Relaxed structures: CaCd2P2

The amount of S in CaCd2P2 was varied, by putting it in place of one P atom in cells of 30, 15 and 10 atoms. In each cell the atoms and the lattice relaxed.

CaCd2P2 (P-3m1), relaxed in vdW-DF-cx (SIESTA):
{"group": "P-3m1", "cell": {"a": 4.285, "c": 6.961}, "sites": [["Ca", "1a", 0, 0, 0], ["Cd", "2d", "1/3", "2/3", 0.6365], ["P", "2d", "1/3", "2/3", 0.2354]]}

S substituting for P in CaCd2P2 (P-3m1), 8.33% S, relaxed in r2SCAN (VASP):
{"group": "P31m", "cell": {"a": 7.484, "c": 13.987}, "sites": [["Ca", "3c", 0, 0.3345, 0.9983], ["Ca", "3c", 0, 0.3345, 0.5028], ["Cd", "1a", 0, 0, 0.1701], ["Cd", "1a", 0, 0, 0.6816], ["Cd", "2b", "1/3", "2/3", 0.177], ["Cd", "2b", "1/3", "2/3", 0.6808], ["Cd", "3c", 0, 0.6538, 0.3172], ["Cd", "3c", 0, 0.6668, 0.8207], ["P", "1a", 0, 0, 0.8802], ["P", "2b", "1/3", "2/3", 0.3807], ["P", "2b", "1/3", "2/3", 0.8798], ["P", "3c", 0, 0.6672, 0.6211], ["P", "3c", 0, 0.668, 0.1231], ["S", "1a", 0, 0, 0.3822]]}

S substituting for P in CaCd2P2 (P-3m1), 8.33% S, relaxed in PBEsol (VASP):
{"group": "P31m", "cell": {"a": 7.415, "c": 13.761}, "sites": [["Ca", "3c", 0, 0.6655, 0.4975], ["Ca", "3c", 0, 0.6656, 0.0014], ["Cd", "1a", 0, 0, 0.3184], ["Cd", "1a", 0, 0, 0.8287], ["Cd", "2b", "1/3", "2/3", 0.3192], ["Cd", "2b", "1/3", "2/3", 0.8226], ["Cd", "3c", 0, 0.3332, 0.1794], ["Cd", "3c", 0, 0.3457, 0.6827], ["P", "1a", 0, 0, 0.1185], ["P", "2b", "1/3", "2/3", 0.1191], ["P", "2b", "1/3", "2/3", 0.618], ["P", "3c", 0, 0.3319, 0.8785], ["P", "3c", 0, 0.3328, 0.3802], ["S", "1a", 0, 0, 0.6175]]}

S substituting for P in CaCd2P2 (P-3m1), 8.33% S, relaxed in vdW-DF-cx (SIESTA):
{"group": "P31m", "cell": {"a": 7.472, "c": 13.825}, "sites": [["Ca", "3c", 0, 0.6657, 0.4977], ["Ca", "3c", 0, 0.666, 0.0015], ["Cd", "1a", 0, 0, 0.3178], ["Cd", "1a", 0, 0, 0.8247], ["Cd", "2b", "1/3", "2/3", 0.3185], ["Cd", "2b", "1/3", "2/3", 0.822], ["Cd", "3c", 0, 0.3333, 0.1804], ["Cd", "3c", 0, 0.3448, 0.6835], ["P", "1a", 0, 0, 0.1173], ["P", "2b", "1/3", "2/3", 0.1175], ["P", "2b", "1/3", "2/3", 0.6171], ["P", "3c", 0, 0.3311, 0.8804], ["P", "3c", 0, 0.3328, 0.3818], ["S", "1a", 0, 0, 0.6143]]}

S substituting for P in CaCd2P2 (P-3m1), 16.7% S, relaxed in r2SCAN (VASP):
{"group": "P31m", "cell": {"a": 7.536, "c": 6.923}, "sites": [["Ca", "3c", 0, 0.6652, 0.0007], ["Cd", "1a", 0, 0, 0.3472], ["Cd", "2b", "1/3", "2/3", 0.3551], ["Cd", "3c", 0, 0.3473, 0.6385], ["P", "2b", "1/3", "2/3", 0.7624], ["P", "3c", 0, 0.3308, 0.2455], ["S", "1a", 0, 0, 0.7637]]}

S substituting for P in CaCd2P2 (P-3m1), 16.7% S, relaxed in PBEsol (VASP):
{"group": "P31m", "cell": {"a": 7.468, "c": 6.809}, "sites": [["Ca", "3c", 0, 0.6654, 0.0008], ["Cd", "1a", 0, 0, 0.3484], ["Cd", "2b", "1/3", "2/3", 0.3554], ["Cd", "3c", 0, 0.3471, 0.6388], ["P", "2b", "1/3", "2/3", 0.7652], ["P", "3c", 0, 0.3309, 0.2428], ["S", "1a", 0, 0, 0.7632]]}

S substituting for P in CaCd2P2 (P-3m1), 16.7% S, relaxed in vdW-DF-cx (SIESTA):
{"group": "P31m", "cell": {"a": 7.531, "c": 6.826}, "sites": [["Ca", "3c", 0, 0.666, 0.0004], ["Cd", "1a", 0, 0, 0.3534], ["Cd", "2b", "1/3", "2/3", 0.3559], ["Cd", "3c", 0, 0.347, 0.6374], ["P", "2b", "1/3", "2/3", 0.7677], ["P", "3c", 0, 0.3302, 0.2392], ["S", "1a", 0, 0, 0.7682]]}

S substituting for P in CaCd2P2 (P-3m1), 25% S, relaxed in r2SCAN (VASP):
10
Lattice="4.3787 0 0 -2.1894 3.7921 0 0 0 13.7542" pbc="T T T"
P 0 2.528 1.74
Cd 2.189 1.264 2.302
Cd 0 2.528 4.41
S 2.189 1.264 5.263
Ca 0 0 6.926
P 0 2.528 8.533
Cd 2.189 1.264 9.35
Cd 0 2.528 11.304
P 2.189 1.264 12.105
Ca 0 0 13.716

S substituting for P in CaCd2P2 (P-3m1), 25% S, relaxed in PBEsol (VASP):
10
Lattice="4.3416 0 0 -2.1708 3.7599 0 0 0 13.5009" pbc="T T T"
P 0 2.507 1.694
Cd 2.171 1.253 2.255
Cd 0 2.507 4.331
S 2.171 1.253 5.163
Ca 0 0 6.806
P 0 2.507 8.362
Cd 2.171 1.253 9.176
Cd 0 2.507 11.104
P 2.171 1.253 11.898
Ca 0 0 13.466

S substituting for P in CaCd2P2 (P-3m1), 25% S, relaxed in vdW-DF-cx (SIESTA):
10
Lattice="4.3801 0 0 -2.1901 3.7933 0 0 0 13.5307" pbc="T T T"
P 0 2.529 1.669
Cd 2.19 1.264 2.305
Cd 0 2.529 4.334
S 2.19 1.264 5.198
Ca 0 0 6.804
P 0 2.529 8.351
Cd 2.19 1.264 9.199
Cd 0 2.529 11.112
P 2.19 1.264 11.947
Ca 0 0 13.5
